Relaxed structures: Sn2Pb3Se3Te2

In Sn2Pb3Se3Te2, every Sn atom was replaced by Mn, Cu or Pt. Each began in the structure of Sn2Pb3Se3Te2, and the atoms and the lattice relaxed within its symmetry.

Mn2Pb3Se3Te2 (R-3m), spin-polarized, relaxed in PBEsol (VASP):
{"group": "R-3m", "cell": {"a": 4.161, "c": 52.438}, "sites": [["Mn", "6c", 0, 0, 0.3062], ["Pb", "3b", 0, 0, 0.5], ["Pb", "6c", 0, 0, 0.0885], ["Se", "3a", 0, 0, 0], ["Se", "6c", 0, 0, 0.3858], ["Te", "6c", 0, 0, 0.2058]]}

Cu2Pb3Se3Te2 (R-3m), unstable to distortion according to a learned potential, relaxed in PBEsol (VASP):
{"group": "R-3m", "cell": {"a": 4.032, "c": 52.01}, "sites": [["Cu", "6c", 0, 0, 0.3083], ["Pb", "3b", 0, 0, 0.5], ["Pb", "6c", 0, 0, 0.0845], ["Se", "3a", 0, 0, 0], ["Se", "6c", 0, 0, 0.3818], ["Te", "6c", 0, 0, 0.2075]]}

Pt2Pb3Se3Te2 (R-3m), unstable to distortion according to a learned potential, relaxed in PBEsol (VASP):
{"group": "R-3m", "cell": {"a": 4.078, "c": 51.865}, "sites": [["Pb", "3b", 0, 0, 0.5], ["Pb", "6c", 0, 0, 0.0854], ["Pt", "6c", 0, 0, 0.3068], ["Se", "3a", 0, 0, 0], ["Se", "6c", 0, 0, 0.3789], ["Te", "6c", 0, 0, 0.2087]]}
